Crystal record: Be2HgZnTe4 (Pmm2)

This crystal was derived from Cd2HgZnTe4 (Pmm2; itself made from CdZnSe2 by substitution) by replacing Cd by Be.

We optimised the atoms and lattice with plane-wave HSE06 in our DFT code, keeping the symmetry. We then ran PBEsol+U+SOC (VASP; U = 7.5 eV on Zn d) on the result. For comparison we relaxed it with r2SCAN (our DFT code) and the machine-learned potential PET-OMAD-S.

Computing times, on virtual CPUs of a shared AMD EPYC server
Method | k-points | One run
HSE06 (our DFT code) | 5×3×4 | 71 s on 2 CPUs
r2SCAN (our DFT code) | 5×3×4 | 44 s on 1 CPU
PBEsol+U+SOC (VASP) | 5×3×4 | not given
r2SCAN+rVV10 (our DFT code) | 5×3×4 | 34 s on 1 CPU
B1WC (VASP) | 4×2×3 | not given
PET-OMAD-S | n/a | under 1 s on 1 CPU
One run is the wall time to compute the 8-atom cell from scratch, at fixed geometry with those k-points, plus any analysis of its bands, orbitals and charges, which differs between methods. Semilocal runs correct the energies, forces and stresses of B1WC (VASP) for a coarse k-mesh, and a single run's time leaves them out.

The crystal is orthorhombic (Pmm2). Its primitive cell in JSON:
{"lattice_angstrom": [[4.2029, 0.0, 0.0], [0.0, 8.418, 0.0], [0.0, 0.0, 6.079]], "species": ["Zn", "Be", "Be", "Te", "Te", "Te", "Te", "Hg"], "fractional": [[0.5, 0.5, 0.5009], [0.0, 0.744, 0.0], [0.0, 0.256, 0.0], [0.5, 0.7379, 0.2179], [0.0, 0.0, 0.8002], [0.5, 0.2621, 0.2179], [0.0, 0.5, 0.7659], [0.5, 0.0, 0.4973]]}

Be has 4 Te at 2.47 to 2.50 Å; Zn has 4 Te at 2.64 to 2.65 Å; Hg has 4 Te at 2.78 to 2.79 Å.

Property | Method and value
Band gap (eV) | HSE06 gives 1.69, r2SCAN gives 1.26, PBEsol+U+SOC gives 0.73
Formation energy (eV/atom) | HSE06 gives −0.426, r2SCAN gives −0.380, PET-OMAD-S gives −0.277
Volume per atom (Å³) | HSE06 gives 26.88, r2SCAN gives 26.99, PET-OMAD-S gives 26.31
Bulk modulus (GPa) | PET-OMAD-S gives 51
Harmonic-mean electron mass (m_e) | r2SCAN gives 0.278
Shear modulus (GPa) | PET-OMAD-S gives 25

In HSE06 the gap is indirect.

At 0 K, HSE06 finds no imaginary vibration at the zone centre.